Relaxed structures: NaLiTa2O6

A uniaxial stress strained NaLiTa2O6 along [1-100]. Positive strain is tensile. The atoms and the rest of the lattice relaxed, so that the only stress is the imposed one.

NaLiTa2O6 (R32), unstable to distortion according to a learned potential, relaxed in PBE:
{"group": "R32", "cell": {"a": 5.4, "c": 13.751}, "sites": [["Li", "3a", 0, 0, 0], ["Na", "3b", 0, 0, 0.5], ["O", "9d", 0, 0.6045, 0], ["O", "9e", 0, 0.4249, 0.5], ["Ta", "6c", 0, 0, 0.2508]]}

NaLiTa2O6 (R32), +1.5% uniaxial strain along [1-100], relaxed in PBE:
{"group": "C2", "cell": {"a": 9.493, "b": 5.391, "c": 5.567, "beta": 124.94}, "sites": [["Li", "2a", 0, 0.0017, 0], ["Na", "2b", 0, 0.5021, 0.5], ["O", "2a", 0, 0.398, 0], ["O", "2b", 0, 0.0725, 0.5], ["O", "4c", 0.1999, 0.8003, 0.9998], ["O", "4c", 0.2129, 0.712, 0.4992], ["Ta", "4c", 0.2491, 0.5006, 0.2479]]}

NaLiTa2O6 (R32), +3% uniaxial strain along [1-100], relaxed in PBE:
{"group": "C2", "cell": {"a": 9.611, "b": 5.386, "c": 5.591, "beta": 125.43}, "sites": [["Li", "2a", 0, 0.9915, 0], ["Na", "2b", 0, 0.496, 0.5], ["O", "2a", 0, 0.5991, 0], ["O", "2b", 0, 0.9319, 0.5], ["O", "4c", 0.2027, 0.2026, 0.4051], ["O", "4c", 0.2145, 0.2905, 0.9284], ["Ta", "4c", 0.2488, 0.4977, 0.2491]]}

NaLiTa2O6 (R32), +4.5% uniaxial strain along [1-100], relaxed in PBE:
{"group": "C2", "cell": {"a": 9.59, "b": 5.396, "c": 5.599, "beta": 124.56}, "sites": [["Li", "2a", 0, 0.973, 0], ["Na", "2b", 0, 0.4953, 0.5], ["O", "2a", 0, 0.5902, 0], ["O", "2b", 0, 0.9416, 0.5], ["O", "4c", 0.2079, 0.2053, 0.4103], ["O", "4c", 0.2212, 0.2997, 0.9298], ["Ta", "4c", 0.2485, 0.495, 0.2475]]}

NaLiTa2O6 (R32), +4.5% uniaxial strain along [1-100], other dimensions held, relaxed in PBE:
{"group": "C2", "cell": {"a": 9.729, "b": 5.4, "c": 5.624, "beta": 125.03}, "sites": [["Li", "2a", 0, 0.9654, 0], ["Na", "2b", 0, 0.4963, 0.5], ["O", "2a", 0, 0.5838, 0], ["O", "2b", 0, 0.9488, 0.5], ["O", "4c", 0.2113, 0.2057, 0.4129], ["O", "4c", 0.2252, 0.3023, 0.9321], ["Ta", "4c", 0.2488, 0.4949, 0.2475]]}
